SiGe5Sb8 (Pm)

SiGe5Sb8 was derived from Si3N4 (P63/m) by replacing 83.3% of the Si by Ge in an ordered pattern, then replacing N by Sb.

Method
PBEsol: plane-wave DFT (VASP), gave the structure
PET-MAD-S 1.6: machine-learned potential, relaxed for itself
r2SCAN+rVV10: meta-GGA DFT (VASP), at the PBEsol geometry

Computing times, on virtual CPUs of a shared server
Method | k-points | One run
PBEsol (VASP) | 4×8×4 | 2.6 min on 12 CPUs
r2SCAN+rVV10 (VASP) | 4×8×4 | 6.6 min on 8 CPUs
HSE06 (VASP) | 2×5×2 | 9.4 min on 12 CPUs
PET-MAD-S 1.6 | n/a | under 1 s on 1 CPU
One run is the wall time to compute the 14-atom cell from scratch, at fixed geometry with those k-points, plus any analysis of its bands, orbitals and charges, which differs between methods.

An atom moved by 2.1 Å as the cell relaxed, so its bonds may not be those that it was built with. A machine-learned potential finds that this structure, once disturbed, distorts and gains at least 38 meV per atom. The density of states is a broadened average over interpolated bands, and can be 20% or more from the value at the Fermi level itself.

Structure
The crystal is monoclinic (Pm). Its primitive cell in extended XYZ format, in Å:
14
Lattice="11.0559 0.1752 0 0 0 4.0296 -5.6801 -9.3864 0" pbc="T T T"
Sb 5.924 -3.42 3.022
Sb -0.527 -5.782 1.007
Sb 1.282 -3.474 3.022
Sb 4.461 -0.617 1.007
Sb 9.287 -2.667 1.007
Sb -4.207 -8.276 3.022
Sb 3.727 -5.33 1.007
Sb 0.9 -8.662 3.022
Ge 3.583 -2.118 3.022
Ge -2.536 -7.665 1.007
Ge 0.683 -1.662 1.007
Ge 7.941 -1.628 3.022
Ge 1.794 -7.214 1.007
Si 5.319 -5.964 3.022

Properties
Formation energy (eV/atom): PBEsol gives 0.268, PET-MAD-S 1.6 gives 0.291
Volume per atom (Å³): PBEsol gives 29.58, PET-MAD-S 1.6 gives 31.61
Density of states within 0.4 eV of E_F (states/eV per atom): PBEsol gives 0.32, r2SCAN+rVV10 gives 0.27

It has no band gap in PBEsol.

Stability
At 0 K, PET-MAD-S 1.6 finds it unstable, with imaginary vibration at the zone centre (down to 38i cm⁻¹). In PBEsol it is unstable against its elements.